Computed properties of BaAu2Si2 (I4/mmm)

BaAu2Si2 was modelled from LaAu2Ge2 (I4/mmm) by replacing Ge by Si, then replacing La by Ba.

We optimised the atoms and lattice with plane-wave r2SCAN in our DFT code, keeping the symmetry. For comparison we relaxed it with the hybrid HSE06 (our DFT code), PBEsol (our DFT code) and the hybrid HISS+SOC (our DFT code).

Computing times, on virtual CPUs of a shared AMD EPYC server
Method | k-points | One run
r2SCAN (our DFT code) | 9×9×9 | 40 s on 1 CPU
r2SCAN (GPAW) | 9×9×9 | not given
PBEsol (our DFT code) | 9×9×9 | 34 s on 1 CPU
r2SCAN+SOC (our DFT code) | 9×9×9 | 78 s on 1 CPU
HISS+SOC (our DFT code) | 7×7×7 | 2.3 min on 12 CPUs
HSE06 (our DFT code) | 7×7×7 | 44 s on 4 CPUs
One run is the wall time to compute the 5-atom cell from scratch, at fixed geometry with those k-points, plus any analysis of its bands, orbitals and charges, which differs between methods.

HSE06 tends to make a metal's bands too wide and its moments too large, so a GGA is often nearer to measurement. HISS+SOC tends to make a metal's bands too wide and its moments too large, so a GGA is often nearer to measurement. HISS is a doubly range-separated hybrid on PBE, with exact exchange only at middle range. The density of states is a broadened average over interpolated bands, and can be 20% or more from the value at the Fermi level itself.

The crystal is tetragonal (I4/mmm). Its primitive cell in POSCAR format:
BaAu2Si2
1.0
-4.5588 0 0
0 4.5588 0
2.2794 -2.2794 -5.1202
Si Ba Au
2 1 2
Direct
0.6208 0.6208 0.2415
0.3792 0.3792 0.7585
0 0 0
0.75 0.25 0.5
0.25 0.75 0.5

Formation energy (eV/atom): r2SCAN gives −0.471, HSE06 gives −0.428, PBEsol gives −0.515
Volume per atom (Å³): r2SCAN gives 21.28, HSE06 gives 21.14, PBEsol gives 20.60, HISS+SOC gives 20.86
Bulk modulus (GPa): HSE06 gives 86, PBEsol gives 91, HISS+SOC gives 92
Density of states at E_F (states/eV per atom): r2SCAN gives 0.35, HSE06 gives 0.31, PBEsol gives 0.37, HISS+SOC gives 0.30
Shear modulus (GPa): HSE06 gives 43, PBEsol gives 44, HISS+SOC gives 46
Debye temperature from elasticity (K): HSE06 gives 260, PBEsol gives 263, HISS+SOC gives 269
Highest phonon at Γ (cm⁻¹): r2SCAN gives 297, HSE06 gives 325, PBEsol gives 313, HISS+SOC gives 321

It has no band gap in r2SCAN. It has none in HISS+SOC or HSE06 either. Local-orbital vdW-DF2 in the program SIESTA disagrees on the volume per atom, giving 24.32 Å³.

At 0 K, r2SCAN finds no imaginary vibration at the zone centre.